Relaxed structures: InGaSb2

In InGaSb2, one Ga atom in 8 was replaced by Zn, Ru or Cd. All runs used one cell of 32 atoms, in which the atoms and the lattice relaxed.

Zn substituting for Ga in InGaSb2 (P-4m2), 1 in 8, relaxed in PBE (VASP):
{"group": "I-42m", "cell": {"a": 12.785, "c": 12.964}, "sites": [["Ga", "2a", 0, 0, 0], ["Ga", "4c", 0, 0.5, 0], ["Ga", "8i", 0.2496, 0.2496, 0.5015], ["In", "16j", 0.0024, 0.2495, 0.7493], ["Sb", "8i", 0.1236, 0.1236, 0.6146], ["Sb", "8i", 0.1246, 0.1246, 0.1177], ["Sb", "16j", 0.1246, 0.3743, 0.3839], ["Zn", "2b", 0, 0, 0.5]]}

Ru substituting for Ga in InGaSb2 (P-4m2), 1 in 8, spin-polarized, relaxed in PBE (VASP):
{"group": "I-42m", "cell": {"a": 12.834, "c": 12.822}, "sites": [["Ga", "2a", 0, 0, 0], ["Ga", "4c", 0, 0.5, 0], ["Ga", "8i", 0.2499, 0.2499, 0.9998], ["In", "16j", 0.0001, 0.2482, 0.7473], ["Ru", "2b", 0, 0, 0.5], ["Sb", "8i", 0.1195, 0.1195, 0.6074], ["Sb", "8i", 0.1247, 0.1247, 0.1175], ["Sb", "16j", 0.1247, 0.3738, 0.8829]]}

Cd substituting for Ga in InGaSb2 (P-4m2), 1 in 8, relaxed in PBE (VASP):
{"group": "I-42m", "cell": {"a": 12.899, "c": 12.893}, "sites": [["Cd", "2b", 0, 0, 0.5], ["Ga", "2a", 0, 0, 0], ["Ga", "4c", 0, 0.5, 0], ["Ga", "8i", 0.2474, 0.2474, 0.0028], ["In", "16j", 0.0017, 0.2513, 0.7503], ["Sb", "8i", 0.1229, 0.1229, 0.1185], ["Sb", "8i", 0.1303, 0.1303, 0.6195], ["Sb", "16j", 0.1243, 0.3743, 0.3847]]}
